Relaxed structures: InGaSe2

Sheets with different numbers of (0001) layers were taken from layered InGaSe2, stacked as in the bulk. Each sheet stands free in vacuum, and its atoms and in-plane lattice relaxed.

A sheet of InGaSe2 (P63mc), 1 layer, relaxed in PBE+D3(BJ) (GPAW):
4
Lattice="3.8886 0 0 -1.9443 3.3676 0 0 0 18.1196" pbc="T T F"
Se 1.944 1.123 6.5
In 0 2.245 7.864
Ga 0 2.245 10.483
Se 1.944 1.123 11.629

A sheet of InGaSe2 (P63mc), 2 layers, relaxed in PBE+D3(BJ) (GPAW):
8
Lattice="3.8896 0 0 -1.9448 3.3685 0 0 0 26.3246" pbc="T T F"
Se 1.945 1.123 6.5
In 0 2.246 7.863
Ga 0 2.246 10.48
Se 1.945 1.123 11.623
Se 0 2.246 14.712
In 1.945 1.123 16.072
Ga 1.945 1.123 18.689
Se 0 2.246 19.834

A sheet of InGaSe2 (P63mc), 4 layers, relaxed in PBE+D3(BJ) (GPAW):
16
Lattice="3.8911 0 0 -1.9456 3.3698 0 0 0 42.7346" pbc="T T F"
Se 1.946 1.123 6.53
In 0 2.247 7.892
Ga 0 2.247 10.509
Se 1.946 1.123 11.65
Se 0 2.247 14.725
In 1.946 1.123 16.083
Ga 1.946 1.123 18.698
Se 0 2.247 19.837
Se 1.946 1.123 22.904
In 0 2.247 24.263
Ga 0 2.247 26.878
Se 1.946 1.123 28.017
Se 0 2.247 31.096
In 1.946 1.123 32.455
Ga 1.946 1.123 35.073
Se 0 2.247 36.216
